Relaxed structures: Ti4Pt3

In Ti4Pt3, one Ti atom in 16 (site 2 of 3) was replaced by Mn, Mo or Hf. All runs used one cell of 28 atoms, in which the atoms and the lattice relaxed.

Ti4Pt3 (R-3), relaxed in HSE03:
{"group": "R-3", "cell": {"a": 12.036, "c": 5.28}, "sites": [["Pt", "18f", 0.0393, 0.2442, 0.7377], ["Ti", "3a", 0, 0, 0], ["Ti", "3b", 0, 0, 0.5], ["Ti", "18f", 0.0411, 0.2274, 0.2372]]}

Ti4Pt3 (R-3), relaxed in HSE06:
{"group": "R-3", "cell": {"a": 12.036, "c": 5.268}, "sites": [["Pt", "18f", 0.0393, 0.2444, 0.7386], ["Ti", "3a", 0, 0, 0], ["Ti", "3b", 0, 0, 0.5], ["Ti", "18f", 0.041, 0.2273, 0.2384]]}

Mn substituting for Ti (site 2 of 3) in Ti4Pt3 (R-3), 1 in 16, spin-polarized, relaxed in r2SCAN (doubtful: the cells may be in different spin or electronic states, so their differences needn't come from the stated change):
{"group": "R-3", "cell": {"a": 11.978, "c": 10.753}, "sites": [["Mn", "3b", 0, 0, 0.5], ["Pt", "18f", 0.0386, 0.7945, 0.3818], ["Pt", "18f", 0.0392, 0.7963, 0.8798], ["Ti", "3a", 0, 0, 0], ["Ti", "6c", 0, 0, 0.2568], ["Ti", "18f", 0.0402, 0.8121, 0.6303], ["Ti", "18f", 0.0404, 0.8142, 0.1307]]}

Mn substituting for Ti (site 2 of 3) in Ti4Pt3 (R-3), 1 in 16, spin-polarized, relaxed in PBEsol:
{"group": "R-3", "cell": {"a": 11.876, "c": 10.566}, "sites": [["Mn", "3b", 0, 0, 0.5], ["Pt", "18f", 0.0409, 0.7943, 0.3809], ["Pt", "18f", 0.0411, 0.7969, 0.882], ["Ti", "3a", 0, 0, 0], ["Ti", "6c", 0, 0, 0.253], ["Ti", "18f", 0.0397, 0.8184, 0.6259], ["Ti", "18f", 0.0419, 0.8143, 0.13]]}

Mn substituting for Ti (site 2 of 3) in Ti4Pt3 (R-3), 1 in 16, spin-polarized, relaxed in HSE03 (doubtful: the cells may be in different spin or electronic states, so their differences needn't come from the stated change):
{"group": "R-3", "cell": {"a": 11.952, "c": 10.787}, "sites": [["Mn", "3b", 0, 0, 0.5], ["Pt", "18f", 0.0385, 0.794, 0.3823], ["Pt", "18f", 0.0392, 0.7944, 0.8799], ["Ti", "3a", 0, 0, 0], ["Ti", "6c", 0, 0, 0.254], ["Ti", "18f", 0.0405, 0.8147, 0.1309], ["Ti", "18f", 0.0407, 0.8113, 0.6326]]}

Mn substituting for Ti (site 2 of 3) in Ti4Pt3 (R-3), 1 in 16, spin-polarized, relaxed in HSE06 (doubtful: the cells may be in different spin or electronic states, so their differences needn't come from the stated change):
{"group": "R-3", "cell": {"a": 11.945, "c": 10.776}, "sites": [["Mn", "3b", 0, 0, 0.5], ["Pt", "18f", 0.0385, 0.7938, 0.3823], ["Pt", "18f", 0.0393, 0.7941, 0.8798], ["Ti", "3a", 0, 0, 0], ["Ti", "6c", 0, 0, 0.2541], ["Ti", "18f", 0.0404, 0.8148, 0.1308], ["Ti", "18f", 0.0408, 0.8112, 0.6325]]}

Mo substituting for Ti (site 2 of 3) in Ti4Pt3 (R-3), 1 in 16, relaxed in r2SCAN:
{"group": "R-3", "cell": {"a": 12.01, "c": 10.639}, "sites": [["Mo", "3b", 0, 0, 0.5], ["Pt", "18f", 0.0389, 0.7959, 0.8809], ["Pt", "18f", 0.0391, 0.7932, 0.3785], ["Ti", "3a", 0, 0, 0], ["Ti", "6c", 0, 0, 0.2468], ["Ti", "18f", 0.0393, 0.8175, 0.6259], ["Ti", "18f", 0.041, 0.8128, 0.1293]]}

Mo substituting for Ti (site 2 of 3) in Ti4Pt3 (R-3), 1 in 16, relaxed in PBEsol:
{"group": "R-3", "cell": {"a": 11.901, "c": 10.591}, "sites": [["Mo", "3b", 0, 0, 0.5], ["Pt", "18f", 0.0411, 0.7966, 0.8834], ["Pt", "18f", 0.0413, 0.7939, 0.3811], ["Ti", "3a", 0, 0, 0], ["Ti", "6c", 0, 0, 0.2464], ["Ti", "18f", 0.0408, 0.8187, 0.6283], ["Ti", "18f", 0.0427, 0.8137, 0.1316]]}

Mo substituting for Ti (site 2 of 3) in Ti4Pt3 (R-3), 1 in 16, relaxed in HSE03:
{"group": "R-3", "cell": {"a": 11.999, "c": 10.595}, "sites": [["Mo", "3b", 0, 0, 0.5], ["Pt", "18f", 0.0385, 0.795, 0.8796], ["Pt", "18f", 0.0388, 0.7926, 0.3774], ["Ti", "3a", 0, 0, 0], ["Ti", "6c", 0, 0, 0.2456], ["Ti", "18f", 0.0388, 0.8174, 0.6245], ["Ti", "18f", 0.0406, 0.8128, 0.1281]]}

Mo substituting for Ti (site 2 of 3) in Ti4Pt3 (R-3), 1 in 16, relaxed in HSE06:
{"group": "R-3", "cell": {"a": 11.997, "c": 10.579}, "sites": [["Mo", "3b", 0, 0, 0.5], ["Pt", "18f", 0.0385, 0.7948, 0.8792], ["Pt", "18f", 0.0388, 0.7926, 0.377], ["Ti", "3a", 0, 0, 0], ["Ti", "6c", 0, 0, 0.2456], ["Ti", "18f", 0.0387, 0.8172, 0.624], ["Ti", "18f", 0.0405, 0.8127, 0.1273]]}

Hf substituting for Ti (site 2 of 3) in Ti4Pt3 (R-3), 1 in 16, relaxed in r2SCAN:
{"group": "R-3", "cell": {"a": 12.031, "c": 10.718}, "sites": [["Hf", "3b", 0, 0, 0.5], ["Pt", "18f", 0.0401, 0.7972, 0.3836], ["Pt", "18f", 0.0404, 0.7958, 0.8849], ["Ti", "3a", 0, 0, 0], ["Ti", "6c", 0, 0, 0.2428], ["Ti", "18f", 0.0432, 0.8139, 0.1354], ["Ti", "18f", 0.0436, 0.8118, 0.6395]]}

Hf substituting for Ti (site 2 of 3) in Ti4Pt3 (R-3), 1 in 16, relaxed in PBEsol:
{"group": "R-3", "cell": {"a": 11.916, "c": 10.678}, "sites": [["Hf", "3b", 0, 0, 0.5], ["Pt", "18f", 0.0427, 0.7973, 0.8873], ["Pt", "18f", 0.0428, 0.7978, 0.3868], ["Ti", "3a", 0, 0, 0], ["Ti", "6c", 0, 0, 0.2439], ["Ti", "18f", 0.0445, 0.8146, 0.1382], ["Ti", "18f", 0.0456, 0.813, 0.6413]]}

Hf substituting for Ti (site 2 of 3) in Ti4Pt3 (R-3), 1 in 16, relaxed in HSE03:
{"group": "R-3", "cell": {"a": 12.039, "c": 10.662}, "sites": [["Hf", "3b", 0, 0, 0.5], ["Pt", "18f", 0.0393, 0.7962, 0.3825], ["Pt", "18f", 0.0397, 0.7942, 0.8839], ["Ti", "3a", 0, 0, 0], ["Ti", "6c", 0, 0, 0.2409], ["Ti", "18f", 0.0427, 0.8138, 0.1339], ["Ti", "18f", 0.0429, 0.8115, 0.6388]]}

Hf substituting for Ti (site 2 of 3) in Ti4Pt3 (R-3), 1 in 16, relaxed in HSE06:
{"group": "R-3", "cell": {"a": 12.041, "c": 10.634}, "sites": [["Hf", "3b", 0, 0, 0.5], ["Pt", "18f", 0.0393, 0.7963, 0.3822], ["Pt", "18f", 0.0397, 0.7938, 0.8836], ["Ti", "3a", 0, 0, 0], ["Ti", "6c", 0, 0, 0.2402], ["Ti", "18f", 0.0425, 0.8138, 0.1332], ["Ti", "18f", 0.0427, 0.8114, 0.6386]]}
